Relaxed structures: ZrSSe

One point defect at a time was put into ZrSSe: Se-on-Zr antisite; Se interstitial; Zr interstitial. The perfect cell has 24 atoms. Its lattice was held, and the atoms relaxed.

ZrSSe (P63mc), relaxed in PBE+D3(BJ) (VASP):
{"group": "P6_3mc", "cell": {"a": 3.604, "c": 12.235}, "sites": [["S", "2b", "1/3", "2/3", 0.121], ["Se", "2b", "1/3", "2/3", 0.386], ["Zr", "2b", "1/3", "2/3", 0.743]]}

A neutral Se-on-Zr antisite in ZrSSe (P63mc), 24-atom cell, relaxed in PBE+D3(BJ) (VASP):
{"group": "P3m1", "cell": {"a": 7.209, "c": 12.235}, "sites": [["S", "1a", 0, 0, 0.3762], ["S", "1b", "1/3", "2/3", 0.8901], ["S", "3d", 0.3356, 0.1678, 0.878], ["S", "3d", 0.5048, 0.0096, 0.3821], ["Se", "1a", 0, 0, 0.1096], ["Se", "1a", 0, 0, 0.6974], ["Se", "1b", "1/3", "2/3", 0.6262], ["Se", "3d", 0.0082, 0.5041, 0.1178], ["Se", "3d", 0.3546, 0.1773, 0.6076], ["Zr", "1b", "1/3", "2/3", 0.2764], ["Zr", "3d", 0.3326, 0.1663, 0.2517], ["Zr", "3d", 0.5003, 0.0006, 0.7708]]}

A neutral Se-on-Zr antisite in ZrSSe (P63mc), 24-atom cell, relaxed in rev-vdW-DF2 (CP2K):
{"group": "P3m1", "cell": {"a": 7.267, "c": 12.552}, "sites": [["S", "1a", 0, 0, 0.3741], ["S", "1b", "1/3", "2/3", 0.8878], ["S", "3d", 0.3379, 0.169, 0.8765], ["S", "3d", 0.5041, 0.0082, 0.3796], ["Se", "1a", 0, 0, 0.1126], ["Se", "1a", 0, 0, 0.6976], ["Se", "1b", "1/3", "2/3", 0.6287], ["Se", "3d", 0.007, 0.5035, 0.1198], ["Se", "3d", 0.3573, 0.1787, 0.6096], ["Zr", "1b", "1/3", "2/3", 0.2746], ["Zr", "3d", 0.3327, 0.1664, 0.252], ["Zr", "3d", 0.5004, 0.0007, 0.7706]]}

A neutral Se interstitial in ZrSSe (P63mc), 24-atom cell, relaxed in PBE+D3(BJ) (VASP):
25
Lattice="7.2088 0 0 -3.6044 6.243 0 0 0 12.235" pbc="T T T"
Se 0.579 3.85 1.11
Se 3.026 3.85 1.11
Se 5.407 1.014 1.313
Se 1.802 0.707 1.947
Se -1.802 4.004 2.206
Zr 1.802 5.309 3.032
Zr -0.036 2.197 3.203
Zr 3.641 2.197 3.203
Zr -1.802 5.546 4.345
S 5.407 1.096 4.658
S 0.239 4.294 4.732
S 3.366 4.294 4.732
S 1.802 1.676 4.971
Se -1.802 5.3 7.356
Se -0.073 2.122 7.5
Se 3.677 2.122 7.5
Se 1.802 5.339 7.483
Zr 0.011 4.198 9.114
Zr 3.593 4.198 9.114
Zr 1.802 1.099 9.185
Zr 5.407 1.084 9.416
S -1.802 5.213 10.598
S 0.066 2.122 10.722
S 3.538 2.122 10.722
S 1.802 5.161 10.691

A neutral Se interstitial in ZrSSe (P63mc), 24-atom cell, relaxed in rev-vdW-DF2 (CP2K):
25
Lattice="7.2672 0 0 -3.6336 6.2936 0 0 0 12.5521" pbc="T T T"
Se 0.581 3.868 1.172
Se 3.052 3.868 1.172
Se 5.45 1.018 1.393
Se 1.817 0.714 2.035
Se -1.817 4.033 2.3
Zr 1.817 5.349 3.105
Zr -0.037 2.216 3.3
Zr 3.671 2.216 3.3
Zr -1.817 5.593 4.443
S 5.45 1.109 4.757
S 0.24 4.34 4.834
S 3.394 4.34 4.834
S 1.817 1.685 5.084
Se -1.817 5.343 7.572
Se -0.064 2.142 7.713
Se 3.697 2.142 7.713
Se 1.817 5.372 7.692
Zr 0.011 4.234 9.341
Zr 3.622 4.234 9.341
Zr 1.817 1.11 9.416
Zr 5.45 1.093 9.634
S -1.817 5.257 10.838
S 1.817 5.211 10.935
S 0.057 2.141 10.964
S 3.577 2.141 10.964

A neutral Zr interstitial in ZrSSe (P63mc), 24-atom cell, relaxed in PBE+D3(BJ) (VASP):
{"group": "P3m1", "cell": {"a": 7.209, "c": 12.235}, "sites": [["S", "1b", "1/3", "2/3", 0.3761], ["S", "1c", "2/3", "1/3", 0.8864], ["S", "3d", 0.1647, 0.3294, 0.8839], ["S", "3d", 0.3367, 0.1684, 0.3776], ["Se", "1b", "1/3", "2/3", 0.1058], ["Se", "1c", "2/3", "1/3", 0.618], ["Se", "3d", 0.1718, 0.3435, 0.6192], ["Se", "3d", 0.3318, 0.1659, 0.1111], ["Zr", "1a", 0, 0, 0.4876], ["Zr", "1b", "1/3", "2/3", 0.7698], ["Zr", "1c", "2/3", "1/3", 0.2459], ["Zr", "3d", 0.1704, 0.3408, 0.2473], ["Zr", "3d", 0.3389, 0.1695, 0.7632]]}

A neutral Zr interstitial in ZrSSe (P63mc), 24-atom cell, relaxed in rev-vdW-DF2 (CP2K):
{"group": "P3m1", "cell": {"a": 7.267, "c": 12.552}, "sites": [["S", "1a", 0, 0, 0.8827], ["S", "1c", "2/3", "1/3", 0.3754], ["S", "3d", 0.0024, 0.5012, 0.8796], ["S", "3d", 0.1658, 0.3316, 0.3778], ["Se", "1a", 0, 0, 0.619], ["Se", "1c", "2/3", "1/3", 0.1099], ["Se", "3d", 0.1671, 0.3343, 0.1156], ["Se", "3d", 0.5039, 0.0079, 0.619], ["Zr", "1a", 0, 0, 0.2486], ["Zr", "1b", "1/3", "2/3", 0.487], ["Zr", "1c", "2/3", "1/3", 0.7664], ["Zr", "3d", 0.1638, 0.3277, 0.7612], ["Zr", "3d", 0.5039, 0.0077, 0.2494]]}
